Relaxed structures: Zr6N2O

One point defect at a time was put into Zr6N2O: N vacancy; O vacancy; B interstitial. The perfect cell has 36 atoms. Its lattice was held, and the atoms relaxed.

Zr6N2O (Pnnm), relaxed in PBEsol:
{"group": "Pnnm", "cell": {"a": 5.147, "b": 5.617, "c": 9.749}, "sites": [["N", "4f", 0, 0.5, 0.1657], ["O", "2a", 0, 0, 0], ["Zr", "4g", 0.2399, 0.3353, 0], ["Zr", "8h", 0.2483, 0.836, 0.1698]]}

A neutral N vacancy in Zr6N2O (Pnnm), 36-atom cell, relaxed in r2SCAN:
35
Lattice="-5.1998 5.6556 0 -5.1998 -5.6556 0 5.1998 0 9.8593" pbc="T T T"
O -5.209 0.013 0.004
Zr -3.949 1.906 0.008
Zr -6.451 3.75 0.008
O -5.191 5.643 0.004
N -5.2 2.828 1.604
Zr -3.856 -0.874 1.654
Zr -6.508 0.925 1.655
Zr -1.344 0.874 1.654
Zr -3.892 4.731 1.655
Zr -3.914 -3.811 3.315
Zr -1.279 -1.885 3.256
Zr -6.485 -1.844 3.315
N -7.8 0 3.295
N -2.6 0 3.34
Zr -3.92 1.885 3.256
O -2.597 -2.815 4.915
Zr -3.86 -0.938 4.934
Zr 1.348 -0.93 4.943
Zr -6.548 0.93 4.943
Zr -1.34 0.938 4.934
O -2.603 2.815 4.915
N -2.6 0 6.527
Zr -1.288 -1.887 6.603
N 2.6 0 6.585
Zr -3.912 1.887 6.603
Zr 1.298 1.897 6.607
Zr -1.298 3.759 6.607
Zr -1.28 -4.71 8.202
N 0 -2.828 8.24
Zr -3.881 -0.946 8.17
Zr 1.28 -0.946 8.202
Zr -1.319 0.946 8.17
N 0 2.828 8.247
Zr 1.303 -3.799 9.801
Zr -1.303 -1.857 9.801

A neutral N vacancy in Zr6N2O (Pnnm), 36-atom cell, relaxed in PBEsol:
35
Lattice="-5.147 5.6165 0 -5.147 -5.6165 0 5.147 0 9.7491" pbc="T T T"
O -5.157 0.01 0.002
Zr -3.915 1.89 0.007
Zr -6.379 3.726 0.007
O -5.137 5.607 0.002
Zr -3.827 -0.863 1.637
Zr -6.426 0.913 1.639
Zr -1.32 0.863 1.637
N -5.147 2.808 1.606
Zr -3.867 4.703 1.639
Zr -1.287 -1.884 3.221
N -7.72 0 3.242
Zr -3.86 1.884 3.221
Zr -3.859 -3.776 3.271
Zr -6.435 -1.841 3.271
N -2.573 0 3.287
O -2.571 -2.795 4.866
Zr -3.82 -0.926 4.876
Zr 1.339 -0.919 4.886
Zr -6.486 0.919 4.886
Zr -1.327 0.926 4.876
O -2.576 2.795 4.866
Zr -1.29 -1.882 6.531
N -2.573 0 6.472
N 2.573 0 6.524
Zr -3.856 1.882 6.531
Zr 1.303 1.89 6.531
Zr -1.303 3.727 6.531
Zr -1.255 -4.683 8.114
N 0 -2.808 8.134
Zr -3.857 -0.933 8.08
Zr 1.255 -0.933 8.114
Zr -1.29 0.933 8.08
N 0 2.808 8.136
Zr 1.286 -3.764 9.697
Zr -1.286 -1.852 9.697

A neutral O vacancy in Zr6N2O (Pnnm), 36-atom cell, relaxed in r2SCAN:
{"group": "C2/m", "cell": {"a": 10.4, "b": 19.719, "c": 7.683, "beta": 132.6}, "sites": [["N", "8j", 0.2484, 0.4173, 0.4969], ["N", "8j", 0.2489, 0.3318, 0.9982], ["O", "2b", 0, 0.5, 0], ["O", "4h", 0, 0.2518, 0.5], ["Zr", "4i", 0.2067, 0.5, 0.6605], ["Zr", "4i", 0.2169, 0, 0.6641], ["Zr", "8j", 0.0407, 0.0863, 0.8247], ["Zr", "8j", 0.0429, 0.4153, 0.8343], ["Zr", "8j", 0.0468, 0.2496, 0.8332], ["Zr", "8j", 0.2101, 0.1658, 0.6669], ["Zr", "8j", 0.2116, 0.3356, 0.6695]]}

A neutral O vacancy in Zr6N2O (Pnnm), 36-atom cell, relaxed in PBEsol:
{"group": "C2/m", "cell": {"a": 10.294, "b": 19.498, "c": 7.618, "beta": 132.5}, "sites": [["N", "8j", 0.2487, 0.4167, 0.4977], ["N", "8j", 0.2489, 0.3327, 0.9984], ["O", "2b", 0, 0.5, 0], ["O", "4h", 0, 0.251, 0.5], ["Zr", "4i", 0.2043, 0.5, 0.6579], ["Zr", "4i", 0.2149, 0, 0.6623], ["Zr", "8j", 0.0402, 0.0856, 0.8295], ["Zr", "8j", 0.0419, 0.4152, 0.8367], ["Zr", "8j", 0.0475, 0.2497, 0.8346], ["Zr", "8j", 0.2069, 0.1654, 0.6649], ["Zr", "8j", 0.2079, 0.3355, 0.6666]]}

A neutral B interstitial in Zr6N2O (Pnnm), 36-atom cell, relaxed in r2SCAN:
{"group": "C2/m", "cell": {"a": 10.4, "b": 19.719, "c": 7.683, "beta": 132.6}, "sites": [["B", "2c", 0, 0, 0.5], ["N", "4g", 0, 0.0818, 0], ["N", "4g", 0, 0.417, 0], ["N", "4h", 0, 0.1678, 0.5], ["N", "4h", 0, 0.3314, 0.5], ["O", "4e", 0.25, 0.25, 0], ["O", "4i", 0.2338, 0.5, 0.4969], ["Zr", "4i", 0.1997, 0.5, 0.1628], ["Zr", "4i", 0.2031, 0, 0.1649], ["Zr", "8j", 0.0384, 0.4149, 0.3326], ["Zr", "8j", 0.0398, 0.2505, 0.3358], ["Zr", "8j", 0.0464, 0.0854, 0.3386], ["Zr", "8j", 0.2046, 0.3336, 0.1631], ["Zr", "8j", 0.2074, 0.1652, 0.1641]]}

A neutral B interstitial in Zr6N2O (Pnnm), 36-atom cell, relaxed in PBEsol:
{"group": "C2/m", "cell": {"a": 10.294, "b": 19.498, "c": 7.618, "beta": 132.5}, "sites": [["B", "2c", 0, 0, 0.5], ["N", "4g", 0, 0.0828, 0], ["N", "4g", 0, 0.416, 0], ["N", "4h", 0, 0.1674, 0.5], ["N", "4h", 0, 0.3322, 0.5], ["O", "4e", 0.25, 0.25, 0], ["O", "4i", 0.2356, 0.5, 0.4982], ["Zr", "4i", 0.1991, 0.5, 0.1624], ["Zr", "4i", 0.2025, 0, 0.1637], ["Zr", "8j", 0.0394, 0.2505, 0.3361], ["Zr", "8j", 0.0402, 0.4149, 0.3335], ["Zr", "8j", 0.0486, 0.0854, 0.3399], ["Zr", "8j", 0.2062, 0.3336, 0.1625], ["Zr", "8j", 0.2084, 0.165, 0.1629]]}
